Relaxed structures from a DFT study of C on Se's site in As2Se3 (P21/c)

They can include metastable forms and reference structures, such as a clean host or a free molecule. Learned potentials proposed many of the starting structures, and made any amorphous part.

A periodic cell (As24CSe35, charge -2), relaxed in r2SCAN+rVV10:
60
Lattice="0 9.9959 0 0.1042 0 12.0943 12.9675 0 0.0064" pbc="T T T"
As 7.878 6.707 0.089
As 12.52 6.662 0.132
Se 0.201 8.677 1.216
Se 8.591 8.739 1.162
Se 1.956 1.989 1.481
Se 6.327 1.999 1.5
Se 10.621 2.061 1.516
Se 4.095 8.803 1.468
Se 10.879 5.881 1.8
Se 2.082 5.607 1.899
Se 6.454 5.867 1.899
As 10.266 8.008 2.765
As 1.641 7.663 2.928
As 5.871 7.971 2.939
As 4.872 2.998 3.197
As 0.626 3.138 3.179
As 9.257 3.146 3.245
Se 4.318 0.875 4.239
Se 8.657 1.013 4.207
Se 12.961 0.973 4.201
Se 8.938 7.019 4.538
Se 4.597 6.911 4.678
Se 12.977 6.992 4.75
Se 2.235 3.792 4.85
Se 6.395 3.867 4.867
Se 10.807 3.899 4.955
As 2.76 1.714 5.927
As 7.119 1.821 5.912
As 11.481 1.797 5.924
As 1.546 8.239 6.157
As 6.158 8.194 6.163
As 10.311 8.295 6.195
Se 2.283 6.193 7.19
Se 6.975 6.212 7.197
Se 4.187 2.912 7.537
Se 12.87 3.038 7.531
Se 8.503 3.068 7.521
C 10.389 7.058 7.635
Se 8.504 9.438 7.596
Se 4.573 9.035 7.828
Se 0.159 9.066 7.921
As 12.003 6.897 8.591
As 8.796 7.199 8.627
As 3.957 6.896 8.736
As 7.155 1.949 9.221
As 11.469 1.968 9.218
As 2.816 1.87 9.268
Se 2.254 4.006 10.245
Se 6.523 4.05 10.253
Se 10.859 4.072 10.254
Se 2.651 7.933 10.523
Se 11.177 7.886 10.71
Se 6.34 7.836 10.826
Se 4.391 1.103 10.942
Se 8.731 1.156 10.879
Se 12.988 1.152 10.924
As 0.706 3.216 11.952
As 5.019 3.179 11.969
As 9.325 3.217 11.96
As 4.29 6.966 12.053

A periodic cell (As24CSe35), relaxed in r2SCAN+rVV10:
60
Lattice="0 9.9959 0 0.1042 0 12.0943 12.9675 0 0.0064" pbc="T T T"
As 3.809 6.743 0.116
As 8.267 6.681 0.129
As 12.483 6.742 0.167
Se 0.18 8.794 1.212
Se 4.453 8.787 1.163
Se 8.765 8.772 1.192
Se 1.951 1.969 1.494
Se 6.266 1.981 1.467
Se 10.585 2.021 1.514
Se 6.599 5.872 1.763
Se 2.322 5.857 1.851
Se 10.978 5.871 1.891
As 6.068 7.992 2.8
As 1.736 7.966 2.877
As 10.296 7.969 2.877
As 0.558 3.031 3.193
As 4.836 2.998 3.161
As 9.201 3.11 3.218
Se 4.253 0.888 4.183
Se 12.897 0.938 4.212
Se 8.627 0.978 4.186
Se 8.785 6.925 4.518
Se 0.301 6.95 4.585
Se 4.689 7.05 4.6
Se 6.382 3.792 4.836
Se 2.124 3.793 4.87
Se 10.755 3.873 4.944
As 2.751 1.731 5.91
As 7.051 1.746 5.875
As 11.42 1.8 5.949
As 10.249 8.079 6.061
As 6.083 8.287 6.213
As 1.563 8.177 6.272
Se 6.774 6.151 7.121
Se 2.291 6.144 7.282
Se 4.165 2.936 7.518
Se 8.435 2.931 7.519
Se 12.827 3.028 7.541
Se 9.185 9.417 7.731
Se 4.532 9.039 7.92
Se 12.905 9.01 7.888
C 9.829 7.577 7.966
As 11.635 7.095 8.697
As 8.464 6.335 8.794
As 3.897 6.917 8.895
As 2.756 1.903 9.226
As 7.039 1.908 9.25
As 11.452 1.966 9.251
Se 2.182 4.019 10.239
Se 6.452 4.015 10.254
Se 10.89 4.048 10.323
Se 7.224 7.77 10.359
Se 2.475 7.912 10.601
Se 11.085 8.037 10.83
Se 4.302 1.109 10.912
Se 8.654 1.128 10.888
Se 13.008 1.142 10.917
As 0.676 3.188 11.966
As 4.941 3.164 11.957
As 9.302 3.182 11.958

A periodic cell (As24CSe35, charge -1, atomic moments summing to 0.6 μB), relaxed in r2SCAN+rVV10:
60
Lattice="0 9.9959 0 0.1042 0 12.0943 12.9675 0 0.0064" pbc="T T T"
As 7.879 6.698 0.098
As 12.551 6.659 0.127
Se 0.183 8.699 1.2
Se 8.618 8.736 1.154
Se 1.955 1.986 1.479
Se 6.326 2.004 1.497
Se 10.621 2.072 1.507
Se 4.078 8.8 1.477
Se 10.9 5.88 1.781
Se 2.06 5.636 1.879
Se 6.462 5.881 1.924
As 10.304 8.015 2.734
As 1.633 7.692 2.907
As 5.883 8.003 2.924
As 4.862 2.993 3.187
As 0.617 3.11 3.186
As 9.256 3.146 3.239
Se 4.321 0.874 4.232
Se 8.649 1.007 4.182
Se 12.956 0.952 4.198
Se 8.972 7.024 4.535
Se 4.618 6.944 4.693
Se 12.973 6.96 4.752
Se 2.221 3.786 4.855
Se 6.392 3.838 4.871
Se 10.81 3.901 4.95
As 2.766 1.716 5.927
As 7.113 1.801 5.897
As 11.472 1.8 5.911
As 10.337 8.333 6.095
As 1.53 8.204 6.152
As 6.126 8.204 6.165
Se 2.256 6.18 7.208
Se 6.979 6.2 7.167
Se 4.192 2.91 7.538
Se 8.508 3.017 7.52
Se 12.863 3.02 7.527
C 10.395 7.111 7.621
Se 8.703 9.384 7.71
Se 4.568 9.011 7.847
Se 0.108 9.054 7.914
As 12.039 6.952 8.624
As 8.731 7.129 8.636
As 3.942 6.871 8.757
As 7.129 1.953 9.238
As 11.452 1.988 9.227
As 2.818 1.871 9.27
Se 2.255 4.005 10.247
Se 6.51 4.054 10.246
Se 10.848 4.093 10.256
Se 2.651 7.924 10.538
Se 11.174 7.921 10.684
Se 4.39 1.109 10.949
Se 8.716 1.177 10.893
Se 12.972 1.162 10.926
Se 6.341 7.843 10.851
As 0.705 3.216 11.954
As 5.008 3.186 11.974
As 9.315 3.238 11.968
As 4.28 6.951 12.071

A periodic cell (As24CSe35, charge -2), relaxed in r2SCAN+rVV10:
60
Lattice="0 9.9959 0 0.1042 0 12.0943 12.9675 0 0.0064" pbc="T T T"
As 8.05 6.629 0.222
As 3.493 6.648 0.266
As 12.682 6.787 0.516
Se 4.279 8.726 1.235
Se 8.664 8.696 1.231
Se 2.09 1.981 1.336
Se 12.654 9.07 1.254
Se 6.364 1.992 1.392
Se 10.664 1.979 1.387
Se 1.825 5.967 1.826
Se 6.465 5.847 1.924
Se 11.012 5.873 2.078
As 5.856 7.986 2.88
As 10.252 7.989 2.928
As 0.605 2.82 3.097
As 4.963 3.031 3.114
As 9.335 2.983 3.17
As 1.076 9.543 3.314
C 0.216 1.149 3.981
Se 8.578 0.844 4.066
Se 4.366 0.937 4.144
Se 8.848 6.934 4.649
Se 4.417 7.038 4.618
Se 2.184 3.842 4.698
Se 0.146 7.701 4.655
Se 6.531 3.779 4.805
Se 10.935 3.48 4.884
As 11.932 1.276 5.378
As 7.133 1.689 5.824
As 2.809 1.835 5.818
As 5.929 8.124 6.228
As 10.238 8.18 6.245
As 1.58 8.461 6.432
Se 2.17 6.269 7.208
Se 12.985 2.842 7.338
Se 6.554 6.081 7.289
Se 10.896 6.122 7.262
Se 8.625 2.811 7.422
Se 4.225 2.998 7.439
Se 8.635 9 7.929
Se 4.477 9.018 7.992
Se 12.957 9.048 8.168
As 3.757 6.905 8.931
As 8.184 6.882 8.952
As 11.6 1.9 9.068
As 12.343 6.882 9.093
As 7.203 1.864 9.171
As 2.826 1.951 9.159
Se 10.954 4.011 10.118
Se 6.623 3.999 10.153
Se 2.303 4.079 10.171
Se 6.734 7.803 10.707
Se 10.908 7.839 10.707
Se 2.382 7.948 10.661
Se 8.785 1.108 10.839
Se 0.169 1.197 10.811
Se 4.416 1.153 10.83
As 9.421 3.191 11.829
As 5.073 3.201 11.872
As 0.776 3.262 11.891

A periodic cell (As24CSe35), relaxed in r2SCAN+rVV10:
60
Lattice="0 9.9959 0 0.1042 0 12.0943 12.9675 0 0.0064" pbc="T T T"
As 3.762 6.663 0.171
As 8.111 6.684 0.152
As 12.432 6.885 0.159
Se 4.473 8.704 1.192
Se 8.623 8.79 1.16
Se 0.177 8.936 1.184
Se 6.237 1.864 1.476
Se 10.47 1.927 1.479
Se 1.69 2.348 1.52
Se 6.609 5.784 1.859
Se 2.203 5.928 1.898
Se 10.909 6.061 1.864
As 12.862 3.443 2.841
As 10.244 8.155 2.834
As 6.017 7.894 2.87
As 1.704 8.084 2.862
As 4.825 2.828 3.211
As 8.992 2.884 3.166
Se 4.365 0.669 4.22
Se 8.604 0.777 4.253
C 0.408 2.892 4.522
Se 4.596 6.878 4.585
Se 0.261 7.078 4.564
Se 8.937 7.101 4.594
Se 10.506 3.912 4.743
Se 6.376 3.668 4.879
Se 2.133 3.4 5.001
As 11.996 2.183 5.643
As 7.063 1.62 5.929
As 2.98 1.434 6.06
As 6.015 8.098 6.187
As 1.706 8.19 6.192
As 10.331 8.297 6.222
Se 2.313 6.103 7.197
Se 6.716 6.055 7.22
Se 11.007 6.217 7.204
Se 8.466 2.845 7.517
Se 4.306 2.822 7.571
Se 12.811 3.231 7.681
Se 4.536 8.944 7.931
Se 8.77 9.033 7.943
Se 0.228 9.062 7.92
As 3.885 6.829 8.893
As 8.243 6.879 8.908
As 12.546 6.961 8.923
As 7.067 1.847 9.246
As 11.343 2.02 9.176
As 2.799 1.921 9.267
Se 2.322 4.089 10.196
Se 10.648 4.085 10.229
Se 6.469 3.966 10.26
Se 6.789 7.847 10.615
Se 2.522 7.889 10.619
Se 11.132 8.037 10.609
Se 8.659 1.101 10.898
Se 12.919 1.264 10.869
Se 4.264 1.07 10.984
As 0.606 3.369 11.78
As 9.195 3.174 11.944
As 4.947 3.129 11.982

A periodic cell (As24CSe35, charge +2), relaxed in r2SCAN+rVV10:
60
Lattice="0 9.9959 0 0.1042 0 12.0943 12.9675 0 0.0064" pbc="T T T"
As 3.769 6.766 0.13
As 8.099 6.834 0.148
As 12.415 6.834 0.168
Se 4.408 8.788 1.238
Se 0.116 8.866 1.222
Se 8.63 8.863 1.306
Se 1.596 2.154 1.421
Se 6.237 1.982 1.553
Se 10.793 1.982 1.748
Se 2.241 5.9 1.826
Se 6.577 5.861 1.818
Se 10.81 5.981 1.8
As 12.803 3.386 2.523
As 5.964 7.932 2.89
As 1.668 7.994 2.865
As 10.256 8.039 2.894
As 9.014 2.99 3.298
As 4.923 3.058 3.271
Se 4.199 0.933 4.224
Se 8.624 0.83 4.29
C 0.213 2.771 4.345
Se 0.251 6.91 4.537
Se 4.572 6.866 4.589
Se 8.922 6.937 4.62
Se 1.826 3.509 4.82
Se 6.57 3.744 4.919
Se 10.554 3.963 4.899
As 11.853 1.979 5.525
As 7.092 1.641 5.995
As 2.853 1.558 6.11
As 1.667 8.093 6.133
As 5.984 8.106 6.167
As 10.36 8.155 6.216
Se 2.298 6.064 7.225
Se 6.654 6.107 7.293
Se 10.978 6.125 7.308
Se 4.263 2.877 7.528
Se 12.838 2.913 7.522
Se 8.517 2.843 7.592
Se 0.197 9.002 7.853
Se 4.456 9 7.854
Se 8.81 9.037 7.889
As 3.873 6.909 8.897
As 8.201 6.958 8.946
As 12.565 6.942 8.951
As 11.328 1.828 9.123
As 2.832 1.907 9.292
As 7.207 1.845 9.384
Se 10.774 4.007 10.111
Se 2.247 4.073 10.141
Se 6.693 3.998 10.387
Se 2.488 7.98 10.602
Se 6.794 8.026 10.632
Se 11.148 8.012 10.62
Se 12.957 1.128 10.78
Se 8.838 1.109 11.039
Se 4.341 1.17 11.011
As 0.555 3.268 11.652
As 9.406 3.272 11.922
As 5.016 3.239 12.012

A periodic cell (As24CSe35, charge -1, atomic moments summing to 0.6 μB), relaxed in r2SCAN+rVV10:
60
Lattice="0 9.9959 0 0.1042 0 12.0943 12.9675 0 0.0064" pbc="T T T"
As 8.014 6.641 0.216
As 3.476 6.638 0.275
As 12.678 6.72 0.527
Se 8.637 8.701 1.236
Se 12.64 9.052 1.158
Se 2.074 1.98 1.331
Se 4.223 8.716 1.263
Se 6.408 2.002 1.383
Se 10.708 1.991 1.374
Se 1.809 5.959 1.844
Se 6.448 5.862 1.922
Se 10.971 5.856 2.071
As 5.829 7.992 2.893
As 10.215 7.971 2.924
As 0.618 2.849 3.082
As 5.018 3.045 3.102
As 9.35 2.974 3.149
As 0.958 9.552 3.278
C 0.171 1.178 3.976
Se 8.614 0.84 4.053
Se 4.415 0.948 4.125
Se 4.414 7.023 4.638
Se 0.121 7.712 4.641
Se 2.175 3.782 4.712
Se 8.84 6.934 4.67
Se 6.58 3.768 4.805
Se 10.941 3.512 4.866
As 11.908 1.338 5.458
As 7.177 1.677 5.824
As 2.891 1.788 5.83
As 5.92 8.129 6.234
As 10.216 8.202 6.261
As 1.604 8.452 6.404
Se 2.15 6.257 7.196
Se 13.002 2.792 7.299
Se 6.547 6.077 7.291
Se 10.897 6.174 7.312
Se 8.663 2.8 7.421
Se 4.272 2.997 7.433
Se 8.623 9.015 7.943
Se 4.457 9.015 7.995
Se 12.999 9.096 8.138
As 3.743 6.898 8.927
As 8.133 6.901 8.96
As 11.596 1.881 9.074
As 12.393 6.949 9.1
As 2.872 1.94 9.161
As 7.232 1.859 9.164
Se 6.658 3.997 10.142
Se 10.979 4.012 10.086
Se 2.323 4.08 10.145
Se 6.697 7.833 10.715
Se 2.37 7.936 10.664
Se 10.979 7.92 10.743
Se 8.816 1.109 10.834
Se 0.195 1.206 10.789
Se 4.445 1.159 10.843
As 9.453 3.195 11.81
As 5.114 3.214 11.868
As 0.787 3.279 11.862

A periodic cell (As24CSe35, charge +1, atomic moments summing to 0.6 μB), relaxed in r2SCAN+rVV10:
60
Lattice="0 9.9959 0 0.1042 0 12.0943 12.9675 0 0.0064" pbc="T T T"
As 3.765 6.731 0.145
As 8.097 6.782 0.158
As 12.407 6.833 0.183
Se 4.418 8.765 1.215
Se 0.137 8.874 1.211
Se 8.632 8.839 1.254
Se 1.65 2.159 1.426
Se 6.243 1.942 1.515
Se 10.766 1.96 1.714
Se 6.583 5.844 1.846
Se 2.236 5.897 1.853
Se 10.84 6.006 1.855
As 12.86 3.335 2.603
As 5.973 7.936 2.878
As 1.675 8.009 2.868
As 10.242 8.091 2.891
As 4.877 2.941 3.25
As 9.014 2.958 3.281
Se 4.307 0.794 4.206
Se 8.598 0.803 4.283
C 0.263 2.684 4.373
Se 0.241 6.957 4.547
Se 4.579 6.889 4.593
Se 8.891 7.043 4.621
Se 1.879 3.486 4.901
Se 6.504 3.721 4.888
Se 10.445 3.94 4.921
As 11.847 2.026 5.547
As 2.881 1.54 6
As 7.08 1.644 5.987
As 1.661 8.136 6.153
As 5.985 8.127 6.18
As 10.334 8.231 6.22
Se 2.303 6.098 7.216
Se 6.668 6.113 7.275
Se 10.963 6.176 7.271
Se 4.266 2.861 7.493
Se 12.835 3.01 7.537
Se 8.506 2.868 7.572
Se 0.195 9.035 7.879
Se 4.469 8.996 7.884
Se 8.785 9.042 7.928
As 3.867 6.896 8.898
As 8.211 6.934 8.948
As 12.545 6.955 8.935
As 11.35 1.901 9.114
As 2.836 1.913 9.242
As 7.193 1.86 9.362
Se 10.767 4.043 10.145
Se 2.284 4.076 10.136
Se 6.632 3.998 10.353
Se 2.485 7.946 10.618
Se 6.785 7.97 10.638
Se 11.14 8.012 10.63
Se 12.956 1.175 10.791
Se 8.82 1.125 11.023
Se 4.335 1.16 10.973
As 0.601 3.297 11.681
As 5 3.216 12.004
As 9.426 3.248 11.96

A periodic cell (As24CSe35, charge -2), relaxed in r2SCAN+rVV10:
60
Lattice="0 9.9959 0 0.1042 0 12.0943 12.9675 0 0.0064" pbc="T T T"
As 3.663 6.671 0.162
As 8.154 6.726 0.167
As 12.464 6.784 0.182
Se 4.399 8.748 1.186
Se 8.805 8.754 1.238
Se 12.957 8.812 1.281
Se 1.929 2.029 1.474
Se 6.234 1.991 1.46
Se 10.597 2.001 1.489
Se 2.11 5.781 1.71
Se 10.957 5.832 1.887
Se 6.586 5.867 1.852
As 5.96 7.99 2.832
As 10.44 7.947 2.891
As 4.825 3.024 3.172
As 9.16 3.005 3.19
As 0.573 3.186 3.151
As 1.542 8.094 3.155
Se 4.188 0.92 4.181
Se 8.564 0.879 4.188
Se 12.97 1.048 4.153
Se 4.557 7.023 4.592
Se 8.994 6.964 4.601
C 0.457 7.883 4.621
Se 2.154 3.908 4.821
Se 6.392 3.784 4.862
Se 10.67 3.805 4.894
As 7.051 1.719 5.902
As 11.427 1.748 5.883
As 2.696 1.806 5.898
As 1.586 8.375 6.017
As 10.512 8.145 6.141
As 6.002 8.198 6.199
Se 11.081 6.119 7.237
Se 2.214 6.221 7.214
Se 6.682 6.153 7.241
Se 8.467 2.907 7.519
Se 4.161 2.964 7.505
Se 12.803 2.96 7.517
Se 8.888 9.045 7.846
Se 4.544 9.059 7.932
Se 12.986 9.145 7.909
As 3.777 6.938 8.853
As 8.309 6.952 8.867
As 12.575 7.031 8.932
As 2.748 1.929 9.209
As 11.45 1.895 9.249
As 7.078 1.893 9.257
Se 6.501 4.026 10.233
Se 10.822 4.022 10.239
Se 2.187 4.067 10.195
Se 6.872 7.907 10.613
Se 11.077 7.939 10.648
Se 2.457 7.997 10.622
Se 8.653 1.132 10.931
Se 4.295 1.161 10.909
Se 13.018 1.188 10.938
As 4.952 3.223 11.94
As 0.692 3.282 11.949
As 9.306 3.202 11.952

A periodic cell (As24CSe35), relaxed in r2SCAN+rVV10:
60
Lattice="0 9.9959 0 0.1042 0 12.0943 12.9675 0 0.0064" pbc="T T T"
As 8.111 6.646 0.131
As 3.55 6.692 0.325
As 12.511 6.646 0.359
Se 8.811 8.695 1.132
Se 4.327 8.809 1.141
Se 12.876 8.734 1.447
Se 10.504 1.941 1.525
Se 6.137 1.998 1.501
Se 1.848 2.074 1.537
Se 10.803 5.673 1.8
Se 6.466 5.909 1.793
Se 2.153 5.982 2.113
As 10.259 7.766 2.833
As 5.968 8.074 2.777
As 9.061 2.984 3.205
As 0.433 3.147 3.223
As 4.756 3.062 3.215
As 1.507 8.174 3.243
Se 8.44 0.869 4.181
Se 4.098 0.965 4.209
Se 12.866 1.008 4.221
Se 8.727 6.877 4.539
Se 4.63 7.131 4.586
Se 6.338 3.807 4.885
Se 2.005 3.935 4.887
C 0.651 7.706 4.876
Se 10.541 3.754 4.957
Se 12.231 6.548 5.39
As 10.372 8.217 5.742
As 6.962 1.731 5.91
As 2.63 1.864 5.937
As 11.318 1.723 5.958
As 6.081 8.268 6.22
As 1.856 8.431 6.172
Se 2.507 6.301 7.238
Se 6.537 6.152 7.263
Se 8.398 2.892 7.53
Se 4.098 3.009 7.543
Se 12.673 3.004 7.549
Se 9.232 8.704 7.857
Se 0.233 9.133 7.922
Se 4.68 9.165 8.007
As 8.283 6.715 8.845
As 4.014 7.023 8.927
As 2.658 2.009 9.235
As 0.264 7.155 9.213
As 6.996 1.889 9.256
As 11.371 1.89 9.289
Se 6.441 4.013 10.267
Se 10.749 3.993 10.272
Se 2.087 4.114 10.273
Se 6.971 7.883 10.53
Se 2.327 8.056 10.6
Se 11.42 7.863 10.667
Se 8.567 1.089 10.917
Se 4.203 1.19 10.914
Se 12.95 1.168 10.988
As 9.227 3.139 11.974
As 0.572 3.25 11.993
As 4.879 3.224 11.972

A periodic cell (As24CSe35, charge +2), relaxed in r2SCAN+rVV10:
60
Lattice="0 9.9959 0 0.1042 0 12.0943 12.9675 0 0.0064" pbc="T T T"
As 12.409 6.801 0.111
As 8.077 6.852 0.07
Se 8.766 8.85 1.199
Se 4.141 8.88 1.34
Se 0.164 8.745 1.359
Se 10.542 1.991 1.544
Se 1.832 2.223 1.508
Se 2.349 5.715 1.525
Se 6.098 2.126 1.6
Se 10.838 5.877 1.739
Se 6.48 5.985 1.7
As 1.727 7.613 2.798
As 10.261 7.937 2.85
As 5.974 8.065 2.773
As 0.214 3.283 2.983
As 9.154 3.003 3.274
As 4.747 3.011 3.433
Se 4.287 0.75 4.264
Se 8.6 0.895 4.291
C 1.071 6.704 4.431
Se 0.544 1.445 4.49
Se 4.762 6.924 4.549
Se 8.829 6.88 4.521
Se 1.5 4.926 4.601
Se 10.749 3.826 4.906
Se 6.396 3.775 5.01
As 1.781 7.867 5.931
As 7.104 1.715 6.016
As 11.559 1.829 5.959
As 6.224 8.125 6.074
As 10.296 8.085 6.1
As 3.092 0.886 6.349
Se 2.53 6.033 7.252
Se 10.821 6.081 7.289
Se 6.682 6.157 7.316
Se 3.994 2.78 7.446
Se 0.17 8.858 7.53
Se 8.484 2.963 7.613
Se 12.781 3.009 7.68
Se 8.837 9.113 7.795
Se 4.677 9.191 7.786
As 12.519 6.9 8.81
As 3.928 7.126 8.869
As 8.257 7.066 8.937
As 2.628 1.92 9.334
As 7.051 2 9.335
As 11.294 1.979 9.333
Se 2.109 4.106 10.169
Se 6.436 4.121 10.318
Se 10.741 4.114 10.32
Se 2.434 8.114 10.496
Se 11.23 8.07 10.552
Se 6.824 8.16 10.601
Se 4.237 1.21 11.004
Se 8.597 1.205 11.015
Se 12.889 1.187 11
As 0.563 3.308 11.89
As 4.856 3.302 11.994
As 9.246 3.261 12.051
As 3.92 6.942 12.07

A periodic cell (As24CSe35, charge -1, atomic moments summing to 0.6 μB), relaxed in r2SCAN+rVV10:
60
Lattice="0 9.9959 0 0.1042 0 12.0943 12.9675 0 0.0064" pbc="T T T"
As 3.739 6.726 0.199
As 8.151 6.72 0.169
As 12.457 6.729 0.178
Se 0.044 8.771 1.242
Se 4.473 8.795 1.164
Se 8.843 8.765 1.199
Se 1.896 2.048 1.469
Se 6.205 2.025 1.463
Se 10.553 2 1.48
Se 10.946 5.837 1.897
Se 2.249 5.908 1.925
Se 6.602 5.905 1.873
As 6.032 8.046 2.847
As 10.399 7.959 2.889
As 1.663 8.095 3.02
As 9.131 3.015 3.185
As 0.485 3.14 3.152
As 4.796 3.055 3.177
Se 12.925 0.996 4.146
Se 8.519 0.898 4.176
Se 4.176 0.953 4.187
Se 8.935 6.987 4.589
Se 4.634 7.064 4.594
C 0.707 7.839 4.58
Se 2.052 3.896 4.829
Se 6.36 3.809 4.871
Se 10.664 3.786 4.88
As 7.02 1.744 5.903
As 11.388 1.725 5.877
As 2.654 1.805 5.89
As 1.714 8.296 6.058
As 6.038 8.245 6.231
As 10.405 8.176 6.162
Se 11.058 6.128 7.184
Se 2.314 6.184 7.188
Se 6.701 6.173 7.242
Se 4.114 2.949 7.501
Se 8.444 2.928 7.517
Se 12.756 2.946 7.517
Se 8.891 9.041 7.897
Se 0.127 9.068 7.869
Se 4.546 9.041 7.966
As 3.844 6.912 8.887
As 8.29 6.931 8.906
As 12.597 6.954 8.877
As 2.714 1.928 9.216
As 7.038 1.925 9.246
As 11.396 1.88 9.242
Se 10.803 4.009 10.227
Se 2.126 4.057 10.198
Se 6.464 4.057 10.223
Se 6.874 7.93 10.639
Se 11.159 7.907 10.621
Se 2.473 7.95 10.64
Se 12.961 1.143 10.931
Se 4.276 1.17 10.907
Se 8.597 1.151 10.928
As 0.621 3.232 11.927
As 4.921 3.238 11.931
As 9.274 3.212 11.943

A periodic cell (As24CSe35, charge +1, atomic moments summing to 0.6 μB), relaxed in r2SCAN+rVV10:
60
Lattice="0 9.9959 0 0.1042 0 12.0943 12.9675 0 0.0064" pbc="T T T"
As 8.063 6.629 0.132
As 3.611 6.724 0.314
As 12.504 6.617 0.388
Se 8.748 8.689 1.113
Se 4.348 8.851 1.119
Se 10.511 1.919 1.517
Se 1.862 2.05 1.533
Se 6.153 1.992 1.495
Se 12.907 8.71 1.478
Se 10.748 5.696 1.8
Se 6.427 5.92 1.823
Se 2.229 5.971 2.143
As 10.241 7.812 2.81
As 5.959 8.101 2.783
As 1.658 8.151 3.137
As 9.097 2.989 3.205
As 0.435 3.079 3.223
As 4.776 3.054 3.208
Se 8.47 0.889 4.203
Se 4.135 0.982 4.239
Se 12.853 0.959 4.254
Se 8.762 6.91 4.593
Se 4.608 7.156 4.592
C 0.771 7.628 4.818
Se 6.366 3.806 4.867
Se 1.997 3.899 4.881
Se 10.575 3.774 4.962
Se 12.197 6.678 5.104
As 10.233 8.363 5.82
As 6.979 1.752 5.933
As 11.327 1.75 5.983
As 2.647 1.862 5.959
As 6.062 8.292 6.228
As 1.867 8.436 6.219
Se 6.479 6.143 7.244
Se 2.503 6.295 7.185
Se 8.411 2.917 7.548
Se 4.095 3.038 7.552
Se 12.686 3.014 7.567
Se 9.192 8.703 7.949
Se 0.146 9.049 7.885
Se 4.648 9.167 8.006
As 8.189 6.686 8.867
As 4.032 7.006 8.9
As 2.653 2.018 9.235
As 6.996 1.9 9.257
As 11.372 1.877 9.288
As 0.287 7.113 9.26
Se 6.438 4.025 10.267
Se 10.761 3.974 10.284
Se 2.086 4.114 10.287
Se 6.886 7.862 10.545
Se 2.344 8.061 10.584
Se 11.44 7.838 10.697
Se 8.559 1.083 10.909
Se 4.207 1.195 10.899
Se 12.948 1.137 10.982
As 9.226 3.125 11.979
As 0.568 3.216 11.989
As 4.886 3.217 11.973

A periodic cell (As48CSe71, charge -2), relaxed in r2SCAN+rVV10:
120
Lattice="0.1042 9.9959 12.0943 -0.1042 9.9959 -12.0943 -12.9675 9.9959 -0.0064" pbc="T T T"
Se -2.498 12.079 -10.593
Se -6.481 15.888 -10.333
As -11.416 18.009 -9.274
As -3.88 13.132 -8.857
Se -4.48 10.992 -7.904
Se -0.157 11.007 -7.91
Se -8.46 16.948 -7.576
Se -12.854 17.034 -7.557
Se -6.706 13.845 -7.23
Se -2.34 13.898 -7.144
As -6.012 11.797 -6.189
As -1.65 11.808 -6.182
As -10.35 21.739 -6.186
As -2.768 8.286 -5.955
As -11.416 18.245 -5.979
As -6.919 18.207 -6.031
Se -6.162 16.206 -4.971
Se -2.112 6.24 -4.89
Se -10.778 16.198 -4.938
Se -8.979 12.996 -4.6
Se -4.623 13.012 -4.576
Se -0.27 13.03 -4.563
Se -8.943 22.947 -4.569
C -2.749 17.002 -4.5
Se -4.621 19.425 -4.485
Se -8.505 19.059 -4.356
Se -4.274 9.134 -4.227
Se -12.896 19.111 -4.235
As -1.145 16.885 -3.518
As -4.363 17.156 -3.511
As -9.075 16.945 -3.383
As -4.85 7.023 -3.207
As -0.534 7.011 -3.212
As -10.389 11.991 -2.867
As -6.039 11.993 -2.868
As -1.697 11.999 -2.869
As -5.996 21.989 -2.879
As -10.318 21.911 -2.838
Se -2.296 4.118 -1.857
Se -10.931 14.112 -1.859
Se -6.643 14.106 -1.871
Se -10.928 24.037 -1.862
Se -2.283 14.111 -1.849
Se -10.391 18 -1.607
Se -6.269 8.02 -1.496
Se -1.902 8.018 -1.475
Se -1.996 17.911 -1.409
Se -0.147 1.213 -1.203
Se -8.807 11.201 -1.207
Se -4.465 11.214 -1.202
Se -0.172 11.176 -1.172
Se -6.739 17.904 -1.245
Se -8.741 21.151 -1.166
Se -4.412 21.205 -1.219
As -3.827 13.269 -0.152
As -3.803 3.262 -0.127
As -8.153 13.249 -0.147
As -12.458 13.267 -0.147
As -12.446 23.221 -0.144
As -8.109 23.223 -0.133
As -8.8 17.004 -0.043
As -0.496 6.737 0.132
As -4.848 6.791 0.085
As -0.564 16.719 0.105
As -5.117 16.75 0.109
As -9.24 26.737 0.094
Se -12.878 28.774 1.142
Se -8.573 8.781 1.152
Se -4.228 8.83 1.157
Se -12.807 18.738 1.222
Se -4.378 18.791 1.169
Se -11.082 12.017 1.45
Se -6.747 12.016 1.446
Se -2.441 12.04 1.456
Se -8.908 18.851 1.456
Se -11.064 21.991 1.458
Se -6.696 22.023 1.473
Se -2.09 5.921 1.805
Se -10.913 15.651 1.841
Se -2.12 15.904 1.835
Se -10.729 25.883 1.834
Se -6.54 15.938 1.942
As -6.984 7.976 2.809
As -2.651 8.035 2.832
As -2.735 18.04 2.769
As -11.365 17.687 2.912
As -7.128 18.066 2.933
As -8.184 13.011 3.173
As -3.828 13.066 3.189
As -12.383 13.169 3.172
As -12.481 23.002 3.171
As -8.127 23.021 3.178
Se -8.719 10.885 4.196
Se -0.096 10.896 4.193
Se -4.417 10.957 4.193
Se -8.722 20.912 4.207
Se -4.059 7.011 4.525
Se -4.088 17.062 4.564
Se -8.435 17.009 4.685
Se 0.021 6.953 4.752
Se -10.771 13.824 4.845
Se -6.621 13.849 4.83
Se -2.231 13.825 4.845
Se -10.903 23.802 4.823
As -5.943 11.803 5.905
As -1.6 11.766 5.91
As -10.271 21.761 5.899
As -2.717 8.289 6.193
As -11.461 18.233 6.178
As -7.026 18.273 6.225
Se -10.691 16.199 7.237
Se -6.323 16.221 7.237
Se -0.203 13.029 7.493
Se -4.556 13.084 7.488
Se 0.067 9.054 7.911
Se -8.54 19.103 7.939
As -9.149 16.967 8.891
As -1.604 12.002 9.216
Se -6.511 14.1 10.247
Se -10.588 17.928 10.613
